Relaxed structures: Cs2PdH4

Films of Cs2PdH4 with (100) faces were cut to different thicknesses. Each has the bulk's composition, and bare surfaces. The in-plane lattice was held at the bulk's, and all atoms relaxed.

Cs2PdH4 (P42/mnm), relaxed in WC (SIESTA):
{"group": "P4_2/mnm", "cell": {"a": 6.107, "c": 8.772}, "sites": [["Cs", "4d", 0, 0.5, 0.25], ["H", "4e", 0, 0, 0.1886], ["H", "4f", 0.1918, 0.1918, 0], ["Pd", "2a", 0, 0, 0]]}

The (100) surface of Cs2PdH4 (P42/mnm), 6.1 Å film, relaxed in HSE06 (VASP):
14
Lattice="6.2168 0 0 0 9.0243 0 0 0 18.3816" pbc="T T F"
H 1.154 0 6.755
Cs 3.131 2.128 7.616
Cs 3.131 6.897 7.616
Pd 6.209 0 7.903
H 0.01 1.649 7.861
H 0.01 7.375 7.861
H 5.007 0 9.063
H 1.899 4.512 9.318
H 3.118 2.863 10.521
Pd 3.1 4.512 10.479
H 3.118 6.162 10.521
Cs 0.022 2.385 10.765
Cs 0.022 6.64 10.765
H 4.262 4.512 11.627

The (100) surface of Cs2PdH4 (P42/mnm), 6.1 Å film, relaxed in PBEsol (GPAW):
14
Lattice="6.097 0 0 0 8.7554 0 0 0 18.3816" pbc="T T F"
H 1.085 0 6.723
Cs 3.086 2.057 7.629
Cs 3.086 6.699 7.629
Pd 6.084 0 7.926
H 0.011 1.646 7.874
H 0.011 7.11 7.874
H 4.928 0 9.129
H 1.879 4.378 9.253
H 3.059 2.732 10.507
Pd 3.036 4.378 10.455
H 3.059 6.024 10.507
Cs 0.037 2.321 10.753
Cs 0.037 6.435 10.753
H 4.134 4.378 11.659

The (100) surface of Cs2PdH4 (P42/mnm), 6.1 Å film, relaxed in r2SCAN (VASP):
14
Lattice="6.2044 0 0 0 8.9077 0 0 0 18.3816" pbc="T T F"
H 1.092 0 6.688
Cs 3.134 2.09 7.604
Cs 3.134 6.818 7.604
Pd 6.195 0 7.894
H 0.009 1.65 7.851
H 0.009 7.258 7.851
H 5.04 0 9.103
H 1.938 4.454 9.279
H 3.112 2.804 10.531
Pd 3.093 4.454 10.487
H 3.112 6.104 10.531
Cs 0.031 2.364 10.777
Cs 0.031 6.544 10.777
H 4.194 4.454 11.693

The (100) surface of Cs2PdH4 (P42/mnm), 6.1 Å film, relaxed in WC (SIESTA):
14
Lattice="6.1006 0 0 0 8.7937 0 0 0 18.3816" pbc="T T F"
H 1.094 0 6.737
Cs 3.088 2.064 7.642
Cs 3.088 6.73 7.642
Pd 6.09 0 7.946
H 0.014 1.655 7.881
H 0.014 7.139 7.881
H 4.914 0 9.144
H 1.863 4.397 9.238
Pd 3.039 4.397 10.436
H 3.064 2.742 10.501
H 3.064 6.052 10.501
Cs 0.038 2.333 10.739
Cs 0.038 6.461 10.739
H 4.145 4.397 11.644

The (100) surface of Cs2PdH4 (P42/mnm), 9.2 Å film, relaxed in HSE06 (VASP):
21
Lattice="6.2168 0 0 0 9.0243 0 0 0 21.4325" pbc="T T F"
H 1.191 0 6.674
Cs 3.087 2.139 7.627
Cs 3.087 6.886 7.627
Pd 6.177 0 7.746
H 6.194 1.651 7.712
H 6.194 7.373 7.712
H 4.914 0 8.839
H 2.082 4.512 9.423
Cs 0 2.272 10.716
H 3.108 2.864 10.716
Pd 3.108 4.512 10.716
H 3.108 6.16 10.716
Cs 0 6.752 10.716
H 4.135 4.512 12.009
H 1.302 0 12.593
Pd 0.04 0 13.686
H 0.023 1.651 13.721
H 0.023 7.373 13.721
Cs 3.129 2.139 13.806
Cs 3.129 6.886 13.806
H 5.025 0 14.758

The (100) surface of Cs2PdH4 (P42/mnm), 9.2 Å film, relaxed in PBEsol (GPAW):
21
Lattice="6.097 0 0 0 8.7554 0 0 0 21.4325" pbc="T T F"
H 1.124 0 6.653
H 6.069 1.648 7.738
Cs 3.029 2.075 7.674
Cs 3.029 6.68 7.674
H 6.069 7.108 7.738
Pd 6.049 0 7.785
H 4.831 0 8.924
H 2.017 4.378 9.432
Cs 0 2.214 10.716
H 3.048 2.732 10.716
Pd 3.048 4.378 10.716
H 3.048 6.023 10.716
Cs 0 6.542 10.716
H 4.08 4.378 12.001
H 1.266 0 12.509
Pd 0.048 0 13.648
H 0.028 1.648 13.694
H 0.028 7.108 13.694
Cs 3.068 2.075 13.758
Cs 3.068 6.68 13.758
H 4.973 0 14.78

The (100) surface of Cs2PdH4 (P42/mnm), 9.2 Å film, relaxed in r2SCAN (VASP):
21
Lattice="6.2044 0 0 0 8.9077 0 0 0 21.4325" pbc="T T F"
H 1.13 0 6.607
Cs 3.079 2.108 7.633
Cs 3.079 6.8 7.633
Pd 6.158 0 7.739
H 6.174 1.651 7.699
H 6.174 7.256 7.699
H 4.938 0 8.882
H 2.063 4.454 9.433
Cs 0 2.257 10.716
H 3.102 2.805 10.716
Pd 3.102 4.454 10.716
H 3.102 6.103 10.716
Cs 0 6.651 10.716
H 4.141 4.454 11.999
H 1.266 0 12.551
Pd 0.047 0 13.694
H 0.03 1.651 13.733
H 0.03 7.256 13.733
Cs 3.125 2.108 13.8
Cs 3.125 6.8 13.8
H 5.074 0 14.825

The (100) surface of Cs2PdH4 (P42/mnm), 9.2 Å film, relaxed in WC (SIESTA):
21
Lattice="6.1006 0 0 0 8.7937 0 0 0 21.4325" pbc="T T F"
H 1.143 0 6.678
Cs 3.038 2.08 7.693
Cs 3.038 6.714 7.693
Pd 6.06 0 7.81
H 6.08 1.657 7.752
H 6.08 7.137 7.752
H 4.818 0 8.939
H 2.015 4.397 9.423
Cs 0 2.223 10.716
H 3.05 2.742 10.716
Pd 3.05 4.397 10.716
H 3.05 6.051 10.716
Cs 0 6.571 10.716
H 4.086 4.397 12.01
H 1.282 0 12.494
Pd 0.041 0 13.622
H 0.02 1.657 13.68
Cs 3.063 2.08 13.74
Cs 3.063 6.714 13.74
H 0.02 7.137 13.68
H 4.958 0 14.754

The (100) surface of Cs2PdH4 (P42/mnm), 12.2 Å film, relaxed in HSE06 (VASP):
28
Lattice="6.2168 0 0 0 9.0243 0 0 0 24.4834" pbc="T T F"
H 1.199 0 6.677
Cs 3.112 2.14 7.576
Cs 3.112 6.884 7.576
H 6.21 1.651 7.726
H 6.21 7.374 7.726
Pd 6.193 0 7.759
H 4.935 0 8.858
H 2.023 4.512 9.35
H 3.123 2.864 10.59
Pd 3.123 4.512 10.581
H 3.123 6.16 10.59
Cs 0.019 2.269 10.72
Cs 0.019 6.756 10.72
H 4.222 4.512 11.811
H 1.113 0 12.672
Cs 3.128 2.243 13.764
Cs 3.128 6.781 13.764
Pd 0.015 0 13.902
H 0.015 1.648 13.894
H 0.015 7.376 13.894
H 5.132 0 15.134
H 1.827 4.512 15.625
Pd 3.084 4.512 16.724
H 3.102 2.862 16.758
H 3.102 6.163 16.758
Cs 0.003 2.372 16.907
Cs 0.003 6.652 16.907
H 4.307 4.512 17.806

The (100) surface of Cs2PdH4 (P42/mnm), 12.2 Å film, relaxed in PBEsol (GPAW):
28
Lattice="6.097 0 0 0 8.7554 0 0 0 24.4834" pbc="T T F"
H 1.132 0 6.682
Cs 3.059 2.076 7.647
Cs 3.059 6.679 7.647
Pd 6.069 0 7.826
H 6.091 1.647 7.782
H 6.091 7.108 7.782
H 4.857 0 8.972
H 1.956 4.378 9.383
H 3.066 2.732 10.615
Pd 3.062 4.378 10.605
H 3.066 6.023 10.615
Cs 0.028 2.206 10.753
Cs 0.028 6.549 10.753
H 4.163 4.378 11.829
H 1.114 0 12.654
Cs 3.077 2.171 13.731
Cs 3.077 6.584 13.731
Pd 0.014 0 13.878
H 0.017 1.645 13.868
H 0.017 7.11 13.868
H 5.004 0 15.1
H 1.809 4.378 15.512
H 3.042 2.731 16.702
Pd 3.021 4.378 16.657
H 3.042 6.025 16.702
Cs 0.011 2.302 16.837
Cs 0.011 6.454 16.837
H 4.181 4.378 17.801

The (100) surface of Cs2PdH4 (P42/mnm), 12.2 Å film, relaxed in r2SCAN (VASP):
28
Lattice="6.2044 0 0 0 8.9077 0 0 0 24.4834" pbc="T T F"
H 1.136 0 6.614
Cs 3.106 2.109 7.585
Cs 3.106 6.798 7.585
H 6.193 1.651 7.72
H 6.193 7.257 7.72
Pd 6.175 0 7.758
H 4.963 0 8.908
H 2.005 4.454 9.37
H 3.123 2.805 10.597
Pd 3.12 4.454 10.589
H 3.123 6.102 10.597
Cs 0.029 2.246 10.735
Cs 0.029 6.662 10.735
H 4.229 4.454 11.809
H 1.127 0 12.674
Cs 3.132 2.208 13.748
Cs 3.132 6.699 13.748
Pd 0.018 0 13.894
H 0.02 1.649 13.886
H 0.02 7.259 13.886
H 5.107 0 15.114
H 1.861 4.454 15.575
Pd 3.073 4.454 16.726
H 3.091 2.803 16.763
H 3.091 6.105 16.763
Cs 0.004 2.344 16.898
Cs 0.004 6.563 16.898
H 4.239 4.454 17.869

The (100) surface of Cs2PdH4 (P42/mnm), 12.2 Å film, relaxed in WC (SIESTA):
28
Lattice="6.1006 0 0 0 8.7937 0 0 0 24.4834" pbc="T T F"
H 1.145 0 6.71
Cs 3.062 2.082 7.671
Cs 3.062 6.712 7.671
H 6.095 1.656 7.798
H 6.095 7.137 7.798
Pd 6.073 0 7.854
H 4.837 0 8.989
H 1.948 4.397 9.383
H 3.07 2.743 10.62
Pd 3.066 4.397 10.609
H 3.07 6.051 10.62
Cs 0.029 2.213 10.754
Cs 0.029 6.581 10.754
H 4.177 4.397 11.835
H 1.126 0 12.649
Cs 3.079 2.184 13.729
Cs 3.079 6.61 13.729
Pd 0.015 0 13.874
H 0.019 1.654 13.863
H 0.019 7.139 13.863
H 4.999 0 15.101
H 1.787 4.397 15.494
Pd 3.022 4.397 16.629
H 3.045 2.741 16.686
H 3.045 6.053 16.686
Cs 0.011 2.315 16.813
Cs 0.011 6.479 16.813
H 4.195 4.397 17.773

The (100) surface of Cs2PdH4 (P42/mnm), 15.3 Å film, relaxed in HSE06 (VASP):
35
Lattice="6.2168 0 0 0 9.0243 0 0 0 27.5343" pbc="T T F"
H 1.171 0 6.618
Cs 3.082 2.139 7.547
Cs 3.082 6.885 7.547
Pd 6.168 0 7.703
H 6.186 1.651 7.667
H 6.186 7.374 7.667
H 4.914 0 8.805
H 2.018 4.512 9.333
H 3.101 2.864 10.588
Pd 3.101 4.512 10.581
H 3.101 6.16 10.588
Cs 6.21 2.267 10.67
Cs 6.21 6.757 10.67
H 4.184 4.512 11.825
H 1.181 0 12.615
Pd 0 0 13.767
H 0 1.649 13.767
Cs 3.108 2.251 13.767
Cs 3.108 6.773 13.767
H 0 7.376 13.767
H 5.036 0 14.919
H 2.033 4.512 15.71
Cs 0.007 2.267 16.865
H 3.115 2.864 16.946
H 3.115 6.16 16.946
Cs 0.007 6.757 16.865
Pd 3.115 4.512 16.954
H 4.198 4.512 18.201
H 1.303 0 18.729
Pd 0.049 0 19.832
H 0.031 1.651 19.867
H 0.031 7.374 19.867
Cs 3.135 2.139 19.987
Cs 3.135 6.885 19.987
H 5.045 0 20.916

The (100) surface of Cs2PdH4 (P42/mnm), 15.3 Å film, relaxed in PBEsol (GPAW):
35
Lattice="6.097 0 0 0 8.7554 0 0 0 27.5343" pbc="T T F"
H 1.11 0 6.659
Cs 3.027 2.078 7.646
Cs 3.027 6.677 7.646
Pd 6.04 0 7.796
H 6.061 1.647 7.751
H 6.061 7.108 7.751
H 4.825 0 8.938
H 1.949 4.378 9.396
H 3.042 2.732 10.641
Pd 3.04 4.378 10.632
H 3.042 6.023 10.641
Cs 6.096 2.204 10.724
Cs 6.096 6.551 10.724
H 4.128 4.378 11.867
H 1.175 0 12.614
Pd 0 0 13.767
H 0 1.645 13.767
Cs 3.048 2.187 13.767
Cs 3.048 6.569 13.767
H 0 7.11 13.767
H 4.922 0 14.921
H 1.969 4.378 15.667
Cs 0.001 2.204 16.81
Cs 0.001 6.551 16.81
H 3.055 2.732 16.893
Pd 3.057 4.378 16.902
H 3.055 6.023 16.893
H 4.148 4.378 18.138
H 1.272 0 18.596
Pd 0.057 0 19.738
H 0.036 1.647 19.783
H 0.036 7.108 19.783
Cs 3.07 2.078 19.888
Cs 3.07 6.677 19.888
H 4.987 0 20.875

The (100) surface of Cs2PdH4 (P42/mnm), 15.3 Å film, relaxed in r2SCAN (VASP):
35
Lattice="6.2044 0 0 0 8.9077 0 0 0 27.5343" pbc="T T F"
H 1.113 0 6.572
Cs 3.072 2.114 7.561
Cs 3.072 6.794 7.561
Pd 6.143 0 7.706
H 6.161 1.651 7.668
H 6.161 7.257 7.668
H 4.925 0 8.85
H 2 4.454 9.36
H 3.1 2.805 10.601
Pd 3.1 4.454 10.593
H 3.1 6.102 10.601
Cs 0 2.244 10.682
Cs 0 6.663 10.682
H 4.195 4.454 11.827
H 1.18 0 12.613
Pd 0 0 13.767
H 0 1.649 13.767
Cs 3.102 2.22 13.767
Cs 3.102 6.688 13.767
H 0 7.259 13.767
H 5.025 0 14.921
H 2.009 4.454 15.708
Cs 0 2.244 16.852
H 3.104 2.805 16.934
Pd 3.105 4.454 16.941
H 3.104 6.102 16.934
Cs 0 6.663 16.852
H 4.204 4.454 18.174
H 1.28 0 18.684
Pd 0.062 0 19.828
H 0.043 1.651 19.866
H 0.043 7.257 19.866
Cs 3.132 2.114 19.973
Cs 3.132 6.794 19.973
H 5.091 0 20.962

The (100) surface of Cs2PdH4 (P42/mnm), 15.3 Å film, relaxed in WC (SIESTA):
35
Lattice="6.1006 0 0 0 8.7937 0 0 0 27.5343" pbc="T T F"
H 1.124 0 6.695
Cs 3.031 2.084 7.678
Cs 3.031 6.71 7.678
Pd 6.047 0 7.833
H 6.069 1.656 7.776
H 6.069 7.138 7.776
H 4.808 0 8.965
H 1.939 4.397 9.4
Pd 3.039 4.397 10.642
Cs 6.097 2.212 10.735
H 3.042 2.743 10.652
H 3.042 6.051 10.652
Cs 6.097 6.582 10.735
H 4.137 4.397 11.88
H 1.187 0 12.613
Pd 0 0 13.767
H 0 1.654 13.767
Cs 3.05 2.194 13.767
Cs 3.05 6.6 13.767
H 0 7.139 13.767
H 4.913 0 14.922
H 1.963 4.397 15.654
Cs 0.003 2.212 16.799
Cs 0.003 6.582 16.799
H 3.059 2.743 16.882
Pd 3.061 4.397 16.893
H 3.059 6.051 16.882
H 4.162 4.397 18.134
H 1.293 0 18.57
Pd 0.054 0 19.701
H 0.032 1.656 19.758
H 0.032 7.138 19.758
Cs 3.07 2.084 19.857
Cs 3.07 6.71 19.857
H 4.976 0 20.839
